Relaxed structures: Cs2Pt3S4

One point defect at a time was put into Cs2Pt3S4: S vacancy; Pt-on-S antisite. The perfect cell has 36 atoms. Its lattice was held, and the atoms relaxed.

Cs2Pt3S4 (Fmmm), relaxed in HSE06:
{"group": "Fmmm", "cell": {"a": 6.463, "b": 10.953, "c": 14.233}, "sites": [["Cs", "8i", 0, 0, 0.3449], ["Pt", "4a", 0, 0, 0], ["Pt", "8e", 0.25, 0.25, 0], ["S", "16m", 0, 0.1681, 0.1025]]}

A neutral S vacancy in Cs2Pt3S4 (Fmmm), 36-atom cell, relaxed in HSE06:
35
Lattice="6.4631 -5.4766 7.1164 -6.4631 -5.4766 7.1164 -6.4631 -5.4766 -7.1164" pbc="T T T"
S -3.232 -3.605 -1.692
S -6.426 -9.129 -1.382
S -3.232 -7.274 -1.448
Pt -3.232 -5.294 -0.195
Pt -1.745 -2.796 -0.203
Pt -4.827 -8.13 0.035
Pt -1.636 -8.13 0.035
Pt -6.378 -10.986 0.051
Pt -0.085 -10.986 0.051
Pt -8.06 -8.243 0.061
S -3.232 -7.057 1.434
S -0.188 -1.951 1.443
S -6.402 -9.114 1.505
S -0.061 -9.114 1.505
Cs -3.232 -11.022 2.137
Cs -9.695 -11.007 2.194
Cs -6.403 -5.449 2.193
Cs -0.06 -5.449 2.193
Cs -6.397 -10.988 4.869
Cs -0.066 -10.988 4.869
Cs 3.232 -5.383 4.858
Cs -3.232 -5.543 5.007
S -6.5 -14.605 5.734
S -3.232 -12.833 5.724
S -3.232 -9.093 5.734
S -6.454 -7.309 5.683
S -0.009 -7.309 5.683
Pt 1.745 -8.272 6.913
Pt -4.866 -13.719 7.178
Pt -3.232 -10.966 7.163
Pt -4.898 -8.237 7.163
Pt -1.565 -8.237 7.163
S -3.232 -12.814 8.617
S -3.232 -9.117 8.615
S 0.188 -7.427 8.559

A neutral S vacancy in Cs2Pt3S4 (Fmmm), 36-atom cell, relaxed in PBEsol:
35
Lattice="6.418 -5.451 6.7946 -6.418 -5.451 6.7946 -6.418 -5.451 -6.7946" pbc="T T T"
S -3.209 -3.58 -1.703
S -3.209 -7.242 -1.45
S -6.381 -9.091 -1.376
Pt -3.209 -5.265 -0.204
Pt -1.736 -2.778 -0.205
Pt -4.791 -8.091 0.036
Pt -1.627 -8.091 0.036
Pt -6.332 -10.939 0.058
Pt -0.086 -10.939 0.058
Pt -8.003 -8.205 0.066
S -3.209 -7.006 1.429
S -0.2 -1.953 1.446
S -6.354 -9.072 1.51
S -0.064 -9.072 1.51
Cs -9.627 -10.965 2.077
Cs -3.209 -10.981 2.053
Cs -6.363 -5.421 2.076
Cs -0.055 -5.421 2.076
Cs -6.354 -10.943 4.667
Cs -0.064 -10.943 4.667
Cs 3.209 -5.358 4.665
Cs -3.209 -5.506 4.781
S -6.455 -14.542 5.419
S -3.209 -12.774 5.406
S -3.209 -9.045 5.413
S -6.407 -7.273 5.362
S -0.011 -7.273 5.362
Pt 1.736 -8.229 6.59
Pt -3.209 -10.912 6.841
Pt -4.866 -8.197 6.842
Pt -1.552 -8.197 6.842
Pt -4.833 -13.656 6.861
S 0.2 -7.404 8.24
S -3.209 -12.752 8.301
S -3.209 -9.069 8.294

A neutral S vacancy in Cs2Pt3S4 (Fmmm), 36-atom cell, relaxed in r2SCAN:
35
Lattice="6.4581 -5.4905 6.9547 -6.4581 -5.4905 6.9547 -6.4581 -5.4905 -6.9547" pbc="T T T"
S -3.229 -3.616 -1.676
S -3.229 -7.297 -1.456
S -6.423 -9.156 -1.395
Pt -3.229 -5.311 -0.185
Pt -1.741 -2.803 -0.192
Pt -4.824 -8.156 0.034
Pt -1.634 -8.156 0.034
Pt -6.377 -11.014 0.051
Pt -0.081 -11.014 0.051
Pt -8.056 -8.263 0.056
S -6.403 -9.139 1.516
S -0.055 -9.139 1.516
S -3.229 -7.087 1.452
S -0.178 -1.951 1.462
Cs -9.687 -11.04 2.14
Cs -3.229 -11.028 2.116
Cs -6.413 -5.466 2.134
Cs -0.045 -5.466 2.134
Cs -6.402 -11.019 4.772
Cs -0.056 -11.019 4.772
Cs 3.229 -5.409 4.764
Cs -3.229 -5.533 4.862
S -3.229 -12.863 5.544
S -6.449 -7.324 5.511
S -0.009 -7.324 5.511
S -6.494 -14.647 5.559
S -3.229 -9.115 5.552
Pt 1.741 -8.294 6.763
Pt -4.86 -13.754 7.011
Pt -3.229 -10.992 6.993
Pt -4.892 -8.255 6.995
Pt -1.566 -8.255 6.995
S 0.178 -7.442 8.417
S -3.229 -12.841 8.463
S -3.229 -9.141 8.459

A neutral Pt-on-S antisite in Cs2Pt3S4 (Fmmm), 36-atom cell, relaxed in HSE06:
36
Lattice="6.4631 -5.4766 7.1164 -6.4631 -5.4766 7.1164 -6.4631 -5.4766 -7.1164" pbc="T T T"
Cs -6.455 -5.478 -2.22
S -6.44 -9.114 -1.479
S -3.232 -7.263 -1.434
S -3.232 -3.617 -1.349
Pt -8.075 -8.229 -0.036
Pt -4.842 -8.2 -0.006
Pt -1.621 -8.2 -0.006
Pt -3.232 -5.457 0.038
Pt -1.587 -2.728 0.01
S -6.465 -9.109 1.438
S 0.002 -9.109 1.438
S -3.232 -7.318 1.479
S 0.043 -1.831 1.462
Pt -3.232 -3.566 1.822
Cs -9.695 -10.957 2.199
Cs -3.232 -10.913 2.171
Cs 0 -5.475 2.174
Cs -6.471 -10.954 4.897
Cs -3.232 -5.543 4.919
Cs 3.232 -5.494 4.909
S -6.486 -14.59 5.638
S -3.232 -12.828 5.612
S -3.232 -9.13 5.622
S -6.47 -7.323 5.656
S 0.007 -7.323 5.656
Pt -4.851 -13.705 7.081
Pt -3.232 -10.976 7.072
Pt -4.84 -8.224 7.09
Pt -1.623 -8.224 7.09
Pt 1.587 -8.205 7.127
Pt -6.462 -5.477 7.1
Pt -0.001 -5.477 7.1
S -3.232 -12.812 8.533
S -3.232 -9.145 8.539
S -0.043 -7.308 8.579
Cs 0 -10.952 9.29

A neutral Pt-on-S antisite in Cs2Pt3S4 (Fmmm), 36-atom cell, relaxed in PBEsol:
36
Lattice="6.418 -5.451 6.7946 -6.418 -5.451 6.7946 -6.418 -5.451 -6.7946" pbc="T T T"
Cs -6.408 -5.455 -2.109
S -6.375 -9.076 -1.482
S -3.209 -7.198 -1.418
S -3.209 -3.59 -1.332
Pt -8.014 -8.201 -0.052
Pt -4.802 -8.152 -0.001
Pt -1.616 -8.152 -0.001
Pt -1.579 -2.714 0.024
Pt -3.209 -5.407 0.065
S -6.419 -9.062 1.437
S 0.001 -9.062 1.437
S -3.209 -7.272 1.497
S 0.054 -1.827 1.473
Pt -3.209 -3.52 1.866
Cs -9.627 -10.905 2.077
Cs -3.209 -10.889 2.069
Cs -6.4 -5.436 2.071
Cs -0.018 -5.436 2.071
Cs -6.428 -10.906 4.686
Cs -3.209 -5.504 4.689
Cs 3.209 -5.461 4.687
S -6.461 -14.527 5.313
S -3.209 -12.804 5.256
S -3.209 -9.088 5.284
S -6.433 -7.294 5.342
S 0.015 -7.294 5.342
Pt -4.821 -13.652 6.742
Pt -3.209 -10.941 6.718
Pt -4.805 -8.191 6.76
Pt -1.613 -8.191 6.76
Pt 1.579 -8.165 6.819
Pt -6.421 -5.454 6.78
Pt 0.004 -5.454 6.78
S -3.209 -12.762 8.189
S -3.209 -9.13 8.199
S -0.054 -7.277 8.268

A neutral Pt-on-S antisite in Cs2Pt3S4 (Fmmm), 36-atom cell, relaxed in r2SCAN:
36
Lattice="6.4581 -5.4905 6.9547 -6.4581 -5.4905 6.9547 -6.4581 -5.4905 -6.9547" pbc="T T T"
Cs -6.451 -5.49 -2.16
S -6.433 -9.14 -1.494
S -3.229 -7.282 -1.445
S -3.229 -3.626 -1.342
Pt -8.069 -8.251 -0.042
Pt -4.838 -8.223 -0.008
Pt -1.62 -8.223 -0.008
Pt -3.229 -5.472 0.045
Pt -1.584 -2.733 0.016
S -6.463 -9.131 1.448
S 0.005 -9.131 1.448
S -3.229 -7.341 1.494
S 0.05 -1.831 1.481
Pt -3.229 -3.575 1.824
Cs -9.687 -10.979 2.143
Cs -3.229 -10.956 2.12
Cs -6.454 -5.487 2.124
Cs -0.004 -5.487 2.124
Cs -6.465 -10.981 4.794
Cs -3.229 -5.545 4.807
Cs 3.229 -5.505 4.799
S -3.229 -12.866 5.425
S -3.229 -9.154 5.446
S -6.483 -14.631 5.461
S -6.463 -7.339 5.486
S 0.005 -7.339 5.486
Pt -4.847 -13.741 6.912
Pt -3.229 -11.006 6.902
Pt -4.835 -8.245 6.928
Pt -1.623 -8.245 6.928
Pt -6.454 -5.491 6.937
Pt -0.004 -5.491 6.937
Pt 1.584 -8.224 6.971
S -3.229 -12.844 8.376
S -3.229 -9.178 8.387
S -0.05 -7.321 8.435
